Rb4Na2PAs (P-6m2)

This crystal was derived from K4Na2PSb (P-6m2) by replacing Sb by As, then replacing K by Rb.

r2SCAN: meta-GGA DFT (our DFT code), gave the structure
HSE06: hybrid DFT (our DFT code), relaxed for itself
PBEsol: plane-wave DFT (our DFT code), relaxed for itself
PET-MAD-S 1.6: machine-learned potential, relaxed for itself

Computing times, on virtual CPUs of a shared Intel Xeon server
Method | k-points | One run
r2SCAN (our DFT code) | 6×6×3 | 2 min on 1 CPU
PBEsol (our DFT code) | 6×6×3 | 2.8 min on 1 CPU
r2SCAN+SOC (our DFT code) | 6×6×3 | 2.5 min on 1 CPU
HSE06 (our DFT code) | 6×6×3 | 96 s on 4 CPUs
r2SCANh (VASP) | 3×3×2 | not given
PET-MAD-S 1.6 | n/a | under 1 s on 1 CPU
One run is the wall time to compute the 8-atom cell from scratch, at fixed geometry with those k-points, plus any analysis of its bands, orbitals and charges, which differs between methods. Semilocal runs correct the energies, forces and stresses of r2SCANh (VASP) for a coarse k-mesh, and a single run's time leaves them out.

The formation energy's elemental references include orthorhombic P.

Hexagonal, P-6m2 (No. 187), with a = 5.364 Å, c = 11.206 Å
Na 1c (1/3, 2/3, 0), 1d (1/3, 2/3, 1/2)
P 1b (0, 0, 1/2)
Rb 2i (2/3, 1/3, 0.3401), 2g (0, 0, 0.1648)
As 1e (2/3, 1/3, 0)

At 0 K, r2SCAN finds no imaginary vibration at the zone centre.

Property | r2SCAN | HSE06 | PBEsol | PET-MAD-S 1.6
Band gap (eV) | 0.57 | 0.71 | 0.21 | n/a
Formation energy (eV/atom) | −0.414 | −0.310 | −0.283 | −0.417
Volume per atom (Å³) | 34.90 | 35.28 | 34.02 | 35.09
Bulk modulus (GPa) | n/a | n/a | 15 | 15
Harmonic-mean electron mass (m_e) | 0.154 | n/a | n/a | n/a
Harmonic-mean hole mass (m_e) | 1.01 | n/a | n/a | n/a
Shear modulus (GPa) | n/a | n/a | 9 | 10
Debye temperature from elasticity (K) | n/a | n/a | 177 | 186

In r2SCAN the gap is direct; the valence edge is mainly As p and P p. The hybrid r2SCANh in the program VASP disagrees on the band gap, giving 0.96 eV. MS1 in the program VASP has no result, as its relaxation didn't settle in 14 steps.